Ge2GaSbTe5 (R3m)

This crystal was built from Ge2BiSbTe5 (R3m; itself made from Ge2Bi2Te5 by substitution) by replacing Bi by Ga.

Method
VASP relaxed the cell in rev-vdW-DF2, with PBE PAW potentials (Ga_d, Ge_d, Sb, Te), a 500 eV cutoff, Gaussian smearing of 0.1 eV.

Computing times, on virtual CPUs of a shared server
Method | k-points | One run
rev-vdW-DF2 (VASP) | 8×8×8 | 3 min on 8 CPUs
One run is the wall time to compute the 9-atom cell from scratch, at fixed geometry with those k-points, plus any analysis of its bands, orbitals and charges, which differs between methods.

The density of states is a broadened average over interpolated bands, and can be 20% or more from the value at the Fermi level itself.

Properties
Method | Formation energy (eV/atom) | Volume per atom (Å³) | Density of states at E_F (states/eV per atom)
rev-vdW-DF2 | −0.118 | 29.00 | 0.34

It has no band gap in rev-vdW-DF2.

Stability
At 0 K, local-orbital rev-vdW-DF2 in the program CP2K finds it unstable against strain.

Structure
The crystal is trigonal (R3m). Its primitive cell in POSCAR format:
Ge2GaSbTe5
1.0
2.0818 3.6058 0
-2.0818 3.6058 0
0 -2.4039 17.382
Ge Sb Te Ga
2 1 5 1
Direct
0.9106 0.9106 0.7319
0.5061 0.5061 0.5184
0.0974 0.0974 0.2923
0.3933 0.3933 0.18
0.2019 0.2019 0.6058
0.7999 0.7999 0.3998
0.9962 0.9962 0.9886
0.6054 0.6054 0.8162
0.689 0.689 0.0669